Relaxed structures: MoCoSi

In MoCoSi, one Co atom in 8 was replaced by Al, Ni or Pt. All runs used one cell of 24 atoms, in which the atoms and the lattice relaxed.

Al substituting for Co in MoCoSi (F-43m), 1 in 8, spin-polarized, relaxed in PBEsol (VASP):
{"group": "F-43m", "cell": {"a": 11.043}, "sites": [["Al", "4a", 0, 0, 0], ["Co", "4b", 0, 0, 0.5], ["Co", "24g", 0.0043, 0.25, 0.25], ["Mo", "16e", 0.1254, 0.1254, 0.3746], ["Mo", "16e", 0.1276, 0.1276, 0.8724], ["Si", "16e", 0.1258, 0.1258, 0.6258], ["Si", "16e", 0.126, 0.126, 0.126]]}

Ni substituting for Co in MoCoSi (F-43m), 1 in 8, spin-polarized, relaxed in PBEsol (VASP):
{"group": "F-43m", "cell": {"a": 10.989}, "sites": [["Co", "4b", 0, 0, 0.5], ["Co", "24g", 0.0059, 0.25, 0.25], ["Mo", "16e", 0.1255, 0.1255, 0.3745], ["Mo", "16e", 0.1294, 0.1294, 0.8706], ["Ni", "4a", 0, 0, 0], ["Si", "16e", 0.1228, 0.1228, 0.1228], ["Si", "16e", 0.1254, 0.1254, 0.6254]]}

Pt substituting for Co in MoCoSi (F-43m), 1 in 8, spin-polarized, relaxed in PBEsol (VASP):
{"group": "F-43m", "cell": {"a": 11.074}, "sites": [["Co", "4b", 0, 0, 0.5], ["Co", "24g", 0.008, 0.25, 0.25], ["Mo", "16e", 0.1255, 0.1255, 0.3745], ["Mo", "16e", 0.1372, 0.1372, 0.8628], ["Pt", "4a", 0, 0, 0], ["Si", "16e", 0.1245, 0.1245, 0.6245], ["Si", "16e", 0.1268, 0.1268, 0.1268]]}
